Relaxed structures: Ge3Si

In Ge3Si, every Si atom was replaced by C or Sn. Each began in the structure of Ge3Si, and the atoms and the lattice relaxed within its symmetry.

Ge3Si (P-6m2), relaxed in PBE:
{"group": "P-6m2", "cell": {"a": 4.002, "c": 13.184}, "sites": [["Ge", "2h", "1/3", "2/3", 0.1508], ["Ge", "2h", "1/3", "2/3", 0.3404], ["Ge", "2i", "2/3", "1/3", 0.4053], ["Si", "2i", "2/3", "1/3", 0.0903]]}

Ge3C (P-6m2), relaxed in PBE:
{"group": "P-6m2", "cell": {"a": 3.649, "c": 12.514}, "sites": [["C", "2i", "2/3", "1/3", 0.0634], ["Ge", "2h", "1/3", "2/3", 0.1176], ["Ge", "2h", "1/3", "2/3", 0.3163], ["Ge", "2i", "2/3", "1/3", 0.4021]]}

Ge3Sn (P-6m2), relaxed in PBE:
{"group": "P-6m2", "cell": {"a": 4.225, "c": 13.937}, "sites": [["Ge", "2h", "1/3", "2/3", 0.1735], ["Ge", "2h", "1/3", "2/3", 0.3534], ["Ge", "2i", "2/3", "1/3", 0.4095], ["Sn", "2i", "2/3", "1/3", 0.1029]]}
